Crystal record: ScLa2Ga3 (P4/mmm)

This crystal was derived from CaLa2Ga3 (P4/mmm) by replacing Ca by Sr, then replacing Sr by Sc.

Method
PBEsol: plane-wave DFT, gave the structure
HSE06: hybrid DFT, relaxed for itself
PET-OMat-S: machine-learned potential, relaxed for itself
r2SCAN: meta-GGA DFT, relaxed for itself

Computing times, on virtual CPUs of a shared AMD EPYC server
Method | k-points | One run
PBEsol | 10×10×4 | 39 s on 1 CPU
r2SCAN | 10×10×4 | 51 s on 1 CPU
HSE06 | 8×8×3 | 73 s on 4 CPUs
PET-OMat-S | n/a | under 1 s on 1 CPU
One run is the wall time to compute the 6-atom cell from scratch, at fixed geometry with those k-points, plus any analysis of its bands, orbitals and charges, which differs between methods.

HSE06 tends to make a metal's bands too wide and its moments too large, so a GGA is often nearer to measurement. The density of states is a broadened average over interpolated bands, and can be 20% or more from the value at the Fermi level itself.

Structure
The crystal is tetragonal (P4/mmm). Its primitive cell in extended XYZ format, in Å:
6
Lattice="0 2.5072 -2.5072 0 2.5072 2.5072 10.9566 0 0" pbc="T T T"
Sc 0 0 0
Ga 5.478 2.507 0
Ga 1.443 2.507 0
Ga 9.513 2.507 0
La 3.509 0 0
La 7.447 0 0

Properties
Property | Method and value
Formation energy (eV/atom) | PBEsol gives −0.587, HSE06 gives −0.634, PET-OMat-S gives −0.564, r2SCAN gives −0.632
Volume per atom (Å³) | PBEsol gives 22.96, HSE06 gives 23.98, PET-OMat-S gives 24.07, r2SCAN gives 23.93
Bulk modulus (GPa) | PBEsol gives 65, HSE06 gives 63, PET-OMat-S gives 58, r2SCAN gives 63
Density of states at E_F (states/eV per atom) | PBEsol gives 0.61, HSE06 gives 0.41, r2SCAN gives 0.54
Shear modulus (GPa) | PBEsol gives 32, HSE06 gives 38, PET-OMat-S gives 24, r2SCAN gives 33
Debye temperature from elasticity (K) | PBEsol gives 262, HSE06 gives 286, PET-OMat-S gives 230, r2SCAN gives 266
Highest phonon at Γ (cm⁻¹) | PBEsol gives 191, HSE06 gives 196, PET-OMat-S gives 182, r2SCAN gives 191

It has no band gap in PBEsol. It has none in HSE06 either.

Stability
At 0 K, PBEsol finds no imaginary vibration at the zone centre.